Relaxed structures: Au4Cu3In

A uniaxial stress strained Au4Cu3In along [100]. Positive strain is tensile. Indices refer to the conventional cell of the ordered crystal (I4/mmm). On the tetragonal axes of the simpler crystal in which Cu and In aren't told apart, [100] is of the type <110>. The atoms and the rest of the lattice relaxed, so that the only stress is the imposed one.

Au4Cu3In (I4/mmm), relaxed in PBEsol (VASP):
{"group": "I4/mmm", "cell": {"a": 4.084, "c": 14.753}, "sites": [["Au", "8g", 0, 0.5, 0.1333], ["Cu", "2a", 0, 0, 0], ["Cu", "4e", 0, 0, 0.249], ["In", "2b", 0, 0, 0.5]]}

Au4Cu3In (I4/mmm), +0.8% uniaxial strain along [100], relaxed in r2SCAN (VASP):
{"group": "Immm", "cell": {"a": 4.184, "b": 4.198, "c": 14.344}, "sites": [["Au", "4j", 0, 0.5, 0.134], ["Au", "4j", 0, 0.5, 0.3662], ["Cu", "2a", 0, 0, 0], ["Cu", "4i", 0, 0, 0.2489], ["In", "2c", 0, 0, 0.5]]}

Au4Cu3In (I4/mmm), +1.6% uniaxial strain along [100], relaxed in r2SCAN (VASP):
{"group": "Immm", "cell": {"a": 4.212, "b": 4.217, "c": 14.194}, "sites": [["Au", "4j", 0, 0.5, 0.134], ["Au", "4j", 0, 0.5, 0.3661], ["Cu", "2a", 0, 0, 0], ["Cu", "4i", 0, 0, 0.2489], ["In", "2c", 0, 0, 0.5]]}

Au4Cu3In (I4/mmm), +1.6% uniaxial strain along [100], relaxed in PBEsol (VASP):
{"group": "Immm", "cell": {"a": 4.132, "b": 4.149, "c": 14.354}, "sites": [["Au", "4j", 0, 0.5, 0.1338], ["Au", "4j", 0, 0.5, 0.3664], ["Cu", "2a", 0, 0, 0], ["Cu", "4i", 0, 0, 0.249], ["In", "2c", 0, 0, 0.5]]}

Au4Cu3In (I4/mmm), +2.4% uniaxial strain along [100], relaxed in r2SCAN (VASP):
{"group": "Immm", "cell": {"a": 4.228, "b": 4.25, "c": 14.042}, "sites": [["Au", "4j", 0, 0.5, 0.1343], ["Au", "4j", 0, 0.5, 0.366], ["Cu", "2a", 0, 0, 0], ["Cu", "4i", 0, 0, 0.2489], ["In", "2c", 0, 0, 0.5]]}

Au4Cu3In (I4/mmm), +2.4% uniaxial strain along [100], relaxed in PBEsol (VASP):
{"group": "Immm", "cell": {"a": 4.155, "b": 4.182, "c": 14.171}, "sites": [["Au", "4j", 0, 0.5, 0.134], ["Au", "4j", 0, 0.5, 0.3663], ["Cu", "2a", 0, 0, 0], ["Cu", "4i", 0, 0, 0.249], ["In", "2c", 0, 0, 0.5]]}

Au4Cu3In (I4/mmm), +2.4% uniaxial strain along [100], other dimensions held, relaxed in r2SCAN (VASP):
{"group": "Immm", "cell": {"a": 4.151, "b": 4.25, "c": 14.628}, "sites": [["Au", "4j", 0, 0.5, 0.1346], ["Au", "4j", 0, 0.5, 0.3667], ["Cu", "2a", 0, 0, 0], ["Cu", "4i", 0, 0, 0.249], ["In", "2c", 0, 0, 0.5]]}

Au4Cu3In (I4/mmm), +2.4% uniaxial strain along [100], other dimensions held, relaxed in PBEsol (VASP):
{"group": "Immm", "cell": {"a": 4.084, "b": 4.182, "c": 14.753}, "sites": [["Au", "4j", 0, 0.5, 0.1342], ["Au", "4j", 0, 0.5, 0.367], ["Cu", "2a", 0, 0, 0], ["Cu", "4i", 0, 0, 0.2489], ["In", "2c", 0, 0, 0.5]]}
